Relaxed structures: SrCaSe4

The Ca and Sr atoms of SrCaSe4 were arranged in different patterns on the sites that they share. All patterns used one cell of 24 atoms with 8 of these sites, and the atoms and the lattice relaxed.

SrCaSe4 (C2/m), relaxed in PBEsol (VASP):
{"group": "C2/m", "cell": {"a": 7.724, "b": 5.591, "c": 7.638, "beta": 92.79}, "sites": [["Ca", "2d", 0, 0.5, 0.5], ["Se", "4i", 0.1213, 0.5, 0.1327], ["Se", "4i", 0.1315, 0, 0.6157], ["Sr", "2a", 0, 0, 0]]}

SrCaSe4 (P4/mmm), relaxed in PBEsol (VASP):
{"group": "P4/mmm", "cell": {"a": 5.575, "c": 5.311}, "sites": [["Ca", "1b", 0, 0, 0.5], ["Se", "4i", 0, 0.5, 0.255], ["Sr", "1c", 0.5, 0.5, 0]]}

SrCaSe4 (Cmmm), relaxed in PBEsol (VASP):
{"group": "Cmmm", "cell": {"a": 5.299, "b": 7.872, "c": 7.889}, "sites": [["Ca", "2b", 0, 0.5, 0], ["Se", "8m", 0.25, 0.25, 0.2387], ["Sr", "2d", 0, 0, 0.5]]}
